Relaxed structures: GeSSe

Biaxial strain was applied to a sheet of GeSSe in its plane. Positive strain is tensile. Only the atoms relaxed in the strained cells.

A sheet of GeSSe, -2% biaxial strain in its plane, relaxed in PBEsol (GPAW):
3
Lattice="3.4096 0 0 -1.7048 2.9528 0 0 0 15.8223" pbc="T T F"
Se 0 0 6.447
Ge 1.705 0.984 8.005
S 0 1.969 9.391

A sheet of GeSSe, -1% biaxial strain in its plane, relaxed in PBEsol (GPAW):
3
Lattice="3.4444 0 0 -1.7222 2.9829 0 0 0 15.8223" pbc="T T F"
Se 0 0 6.454
Ge 1.722 0.994 8.005
S 0 1.989 9.383

A sheet of GeSSe, +1% biaxial strain in its plane, relaxed in PBEsol (GPAW):
3
Lattice="3.5139 0 0 -1.757 3.0432 0 0 0 15.8223" pbc="T T F"
Se 0 0 6.484
Ge 1.757 1.014 7.996
S 0 2.029 9.363

A sheet of GeSSe, +2% biaxial strain in its plane, relaxed in PBEsol (GPAW):
3
Lattice="3.5487 0 0 -1.7744 3.0733 0 0 0 15.8223" pbc="T T F"
Se 0 0 6.494
Ge 1.774 1.024 7.995
S 0 2.049 9.354
